Relaxed structures: Lu2O3

In Lu2O3, every Lu atom was replaced by Nd or Eu. Each began in the structure of Lu2O3, and the atoms and the lattice relaxed within its symmetry.

Lu2O3 (P-3m1), relaxed in r2SCAN (VASP):
{"group": "P-3m1", "cell": {"a": 3.579, "c": 5.765}, "sites": [["Lu", "2d", "1/3", "2/3", 0.249], ["O", "1a", 0, 0, 0], ["O", "2d", "1/3", "2/3", 0.6459]]}

Eu2O3 (P-3m1), spin-polarized, relaxed in PBEsol (VASP):
{"group": "P-3m1", "cell": {"a": 3.735, "c": 5.808}, "sites": [["Eu", "2d", "1/3", "2/3", 0.2435], ["O", "1a", 0, 0, 0], ["O", "2d", "1/3", "2/3", 0.6482]]}

Eu2O3 (P-3m1), spin-polarized, relaxed in r2SCAN (VASP):
{"group": "P-3m1", "cell": {"a": 3.769, "c": 5.835}, "sites": [["Eu", "2d", "1/3", "2/3", 0.2434], ["O", "1a", 0, 0, 0], ["O", "2d", "1/3", "2/3", 0.6496]]}

Eu2O3 (P-3m1), held on the lattice of Lu2O3, spin-polarized, relaxed in PBEsol (VASP):
{"group": "P-3m1", "cell": {"a": 3.563, "c": 5.718}, "sites": [["Eu", "2d", "1/3", "2/3", 0.2384], ["O", "1a", 0, 0, 0], ["O", "2d", "1/3", "2/3", 0.6428]]}

Eu2O3 (P-3m1), held on the lattice of Lu2O3, spin-polarized, relaxed in r2SCAN (VASP):
{"group": "P-3m1", "cell": {"a": 3.579, "c": 5.765}, "sites": [["Eu", "2d", "1/3", "2/3", 0.2388], ["O", "1a", 0, 0, 0], ["O", "2d", "1/3", "2/3", 0.644]]}
